Relaxed structures: FePtSb6

In FePtSb6, every Sb atom was replaced by P, As or Bi. Each began in the structure of FePtSb6, and the atoms and the lattice relaxed within its symmetry.

FePtSb6 (C2/m), relaxed in PBEsol (VASP):
{"group": "C2/m", "cell": {"a": 12.958, "b": 9.154, "c": 9.182, "beta": 134.81}, "sites": [["Fe", "4e", 0.25, 0.25, 0], ["Pt", "4f", 0.25, 0.25, 0.5], ["Sb", "4i", 0.1496, 0, 0.301], ["Sb", "4i", 0.1765, 0, 0.0157], ["Sb", "8j", 0.0104, 0.3428, 0.848], ["Sb", "8j", 0.1561, 0.1633, 0.6668]]}

FePtP6 (C2/m), relaxed in PBEsol (VASP):
{"group": "C2/m", "cell": {"a": 11.066, "b": 7.844, "c": 7.866, "beta": 134.68}, "sites": [["Fe", "4e", 0.25, 0.25, 0], ["P", "4i", 0.1366, 0, 0.2741], ["P", "4i", 0.1486, 0, 0.9892], ["P", "8j", 0.0144, 0.3512, 0.6569], ["P", "8j", 0.148, 0.3567, 0.1345], ["Pt", "4f", 0.25, 0.25, 0.5]]}

FePtAs6 (C2/m), relaxed in PBEsol (VASP):
{"group": "C2/m", "cell": {"a": 11.791, "b": 8.347, "c": 8.375, "beta": 134.73}, "sites": [["As", "4i", 0.1421, 0, 0.2851], ["As", "4i", 0.1684, 0, 0.0147], ["As", "8j", 0.0119, 0.3507, 0.8573], ["As", "8j", 0.1484, 0.1554, 0.6609], ["Fe", "4e", 0.25, 0.25, 0], ["Pt", "4f", 0.25, 0.25, 0.5]]}

FePtBi6 (C2/m), relaxed in PBEsol (VASP):
{"group": "C2/m", "cell": {"a": 13.546, "b": 9.555, "c": 9.589, "beta": 134.83}, "sites": [["Bi", "4i", 0.1498, 0, 0.3034], ["Bi", "4i", 0.1835, 0, 0.0201], ["Bi", "8j", 0.0091, 0.3399, 0.8433], ["Bi", "8j", 0.1589, 0.1664, 0.6681], ["Fe", "4e", 0.25, 0.25, 0], ["Pt", "4f", 0.25, 0.25, 0.5]]}

FePtBi6 (C2/m), held on the lattice of FePtSb6, relaxed in r2SCAN (VASP):
{"group": "C2/m", "cell": {"a": 13.048, "b": 9.223, "c": 9.241, "beta": 134.87}, "sites": [["Bi", "4i", 0.1459, 0, 0.2993], ["Bi", "4i", 0.1866, 0, 0.0268], ["Bi", "8j", 0.0089, 0.3418, 0.844], ["Bi", "8j", 0.157, 0.1656, 0.6669], ["Fe", "4e", 0.25, 0.25, 0], ["Pt", "4f", 0.25, 0.25, 0.5]]}

FePtBi6 (C2/m), held on the lattice of FePtSb6, relaxed in PBEsol (VASP):
{"group": "C2/m", "cell": {"a": 12.958, "b": 9.154, "c": 9.182, "beta": 134.81}, "sites": [["Bi", "4i", 0.1428, 0, 0.2977], ["Bi", "4i", 0.1898, 0, 0.0311], ["Bi", "8j", 0.0091, 0.341, 0.8442], ["Bi", "8j", 0.1575, 0.1657, 0.6679], ["Fe", "4e", 0.25, 0.25, 0], ["Pt", "4f", 0.25, 0.25, 0.5]]}
